Relaxed structures: TiPtSi

In TiPtSi, every Ti atom was replaced by Zr or Hf. Each began in the structure of TiPtSi, and the atoms and the lattice relaxed within its symmetry.

HfPtSi (Pnma), held on the lattice of TiPtSi, relaxed in PBEsol:
{"group": "Pnma", "cell": {"a": 6.3, "b": 3.779, "c": 7.329}, "sites": [["Hf", "4c", 0.0268, 0.25, 0.3235], ["Pt", "4c", 0.1454, 0.25, 0.9362], ["Si", "4c", 0.24, 0.75, 0.1244]]}
